BaNiCu9P4 (C2/m)

The starting structure is that of BaCu10P4 (C2/m), with the Cu on one of its sites replaced by Ni.

VASP relaxed the atoms and the lattice in PBE, with PBE PAW potentials (P, Ni_pv, Cu, Ba_sv_GW), a 520 eV cutoff, Gaussian smearing of 0.1 eV and 7×3×7 k-points along the computed cell's own vectors. The spins are collinear and spin–orbit coupling is left out, so no moment has an orbital part. An atom's moment is the part within a sphere round it, so the atoms' moments needn't add up to the cell's.

Computing times, on virtual CPUs of a shared Intel Xeon server
Method | k-points | Work | Runs | Total CPU time
PBE (VASP) | 7×3×7 | 1 cell of 30 atoms, relaxed | 3 | 13 h
A total includes any relaxation, mostly from another method's geometry, and further runs for band edges, spin states, other properties or references, whose cells and meshes can differ.

The PBE formation energy is against the pure elements, each relaxed by the same method, and has no fitted corrections. In a test on known compounds, such values lay typically 0.05 eV per atom from measured enthalpies, and over 0.18 in one case of ten. It doesn't show whether the crystal is stable against other compounds.

The crystal is monoclinic, C2/m (No. 12), with a = 23.535 Å, b = 3.843 Å, c = 9.568 Å, β = 95.0°. These and the sites are of the conventional cell, and the computed one has 30 atoms.

Element | Site | Position | Spin moment in PBE (μB)
P | 4i | 0.6128, 0, 0.0411 | 0.00
P | 4i | 0.3801, 0, 0.4889 | 0.00
P | 4i | 0.2497, 0, 0.1699 | 0.00
P | 4i | 0.0078, 0, 0.7435 | 0.00
Ni | 4i | 0.7150, 0, 0.0434 | 0.00
Cu | 4i | 0.1539, 0, 0.1566 | 0.00
Cu | 4i | 0.0508, 0, 0.0751 | 0.00
Cu | 4i | 0.2761, 0, 0.4231 | 0.00
Cu | 4i | 0.2852, 0, 0.6935 | 0.00
Cu | 4i | 0.1670, 0, 0.4364 | 0.00
Cu | 4i | 0.5934, 0, 0.2743 | 0.00
Cu | 4i | 0.4722, 0, 0.1131 | 0.00
Cu | 4i | 0.0570, 0, 0.4497 | 0.00
Cu | 4i | 0.4682, 0, 0.3793 | 0.00
Ba | 4i | 0.1429, 0, 0.7883 | 0.00

Property | Method and value
Net spin moment of the 30-atom cell | PBE gives 0.00 μB
Formation energy | PBE gives −0.269 eV/atom
Volume | PBE gives 14.37 Å³ per atom

In PBE the state given has no atom with a moment of 0.1 μB or more, and no gap or one of under 0.1 eV. Its spins started with sizes of 1.5 μB on Ni. The crystal was first relaxed from a start with parallel spins, and one other pattern of signs was then tried at that geometry. That ended with much the same moments as the first. An order that wasn't tried may lie lower. The relaxation kept the symmetry of the atoms and their starting spins. Any distortions of under 0.02 Å were then averaged out.